Orthorhombic Rh2PtCu3 from first principles

The starting structure is that of Rh (Fm-3m), with 1/2 of the Rh replaced by Cu and 1/6 of the Rh replaced by Pt in one ordered arrangement.

r2SCAN: meta-GGA DFT, gave the structure
HSE06: hybrid DFT, relaxed for itself
PBEsol: plane-wave DFT, relaxed for itself
PET-MAD-S 1.6: machine-learned potential, relaxed for itself

Computing times, on virtual CPUs of a shared AMD EPYC server
Method | k-points | One run
r2SCAN | 10×11×11 | 2.9 min on 1 CPU
PBEsol | 10×11×11 | 96 s on 1 CPU
r2SCAN+SOC | 10×11×11 | 2.7 min on 2 CPUs
HSE06 | 8×9×9 | 68 s on 8 CPUs
PET-MAD-S 1.6 | n/a | under 1 s on 1 CPU
One run is the wall time to compute the 6-atom cell from scratch, at fixed geometry with those k-points, plus any analysis of its bands, orbitals and charges, which differs between methods.

HSE06 tends to make a metal's bands too wide and its moments too large, so a GGA is often nearer to measurement. The density of states is a broadened average over interpolated bands, and can be 20% or more from the value at the Fermi level itself.

{"space_group": "Amm2 (No. 38)", "abc_angstrom": [3.818, 3.76, 10.868], "angles": [90, 90, 90], "sites": [["Cu", "2a", 0, 0, 0.9971], ["Cu", "2a", 0, 0, 0.3396], ["Cu", "2b", 0.5, 0, 0.497], ["Rh", "2b", 0.5, 0, 0.8369], ["Rh", "2b", 0.5, 0, 0.1631], ["Pt", "2a", 0, 0, 0.6663]]}

At 0 K, r2SCAN finds no imaginary vibration at the zone centre.

Formation energy (eV/atom): r2SCAN gives 0.017, HSE06 gives 0.020, PBEsol gives 0.041, PET-MAD-S 1.6 gives −0.015
Volume per atom (Å³): r2SCAN gives 13.00, HSE06 gives 13.12, PBEsol gives 12.81, PET-MAD-S 1.6 gives 13.05
Bulk modulus (GPa): HSE06 gives 193, PBEsol gives 223, PET-MAD-S 1.6 gives 187
Density of states at E_F (states/eV per atom): r2SCAN gives 1.08, HSE06 gives 0.75, PBEsol gives 1.17
Shear modulus (GPa): HSE06 gives 67, PBEsol gives 79, PET-MAD-S 1.6 gives 78
Debye temperature from elasticity (K): HSE06 gives 330, PBEsol gives 356, PET-MAD-S 1.6 gives 352

It has no band gap in r2SCAN. It has none in HSE06 either.